B5N4As (Imm2)

The starting structure is that of BN (F-43m), with 1/5 of the N replaced by As in one ordered arrangement.

We optimised the atoms and lattice with plane-wave r2SCAN in our DFT code, keeping the symmetry. For comparison we relaxed it with PBEsol (our DFT code) and the machine-learned potential SevenNet-0.

Computing times, on virtual CPUs of a shared AMD EPYC server
Method | k-points | One run
r2SCAN (our DFT code) | 11×11×11 | 2.2 min on 1 CPU
r2SCAN (VASP) | 11×11×11 | not given
PBEsol (our DFT code) | 11×11×11 | 80 s on 1 CPU
TASK (VASP) | 11×11×11 | not given
HSE06 (our DFT code) | 10×10×10 | 1.9 min on 8 CPUs
SevenNet-0 | n/a | under 1 s on 1 CPU
One run is the wall time to compute the 10-atom cell from scratch, at fixed geometry with those k-points, plus any analysis of its bands, orbitals and charges, which differs between methods.

The density of states is a broadened average over interpolated bands, and can be 20% or more from the value at the Fermi level itself.

data_B5N4As
_symmetry_space_group_name_H-M 'Imm2'
_symmetry_Int_Tables_number 44
_cell_length_a 2.728
_cell_length_b 13.81
_cell_length_c 3.842
_cell_angle_alpha 90
_cell_angle_beta 90
_cell_angle_gamma 90
loop_
_atom_site_label
_atom_site_fract_x
_atom_site_fract_y
_atom_site_fract_z
B1 0 0.2019 0.9889
B2 0 0.3802 0.9774
B3 0 0 0.0861
N1 0 0.2936 0.24
N2 0 0.1119 0.2496
As1 0 0.5 0.252

Property | Method and value
Formation energy (eV/atom) | r2SCAN gives −0.580, PBEsol gives −0.628, SevenNet-0 gives −0.511
Bulk modulus (GPa) | SevenNet-0 gives 271
Density of states within 0.4 eV of E_F (states/eV per atom) | r2SCAN gives 0.02, PBEsol gives 0.04

At 0 K, PBEsol finds no imaginary vibration at the zone centre, though SevenNet-0 finds it unstable, with imaginary vibration in a supercell of 80 atoms (down to 320i cm⁻¹).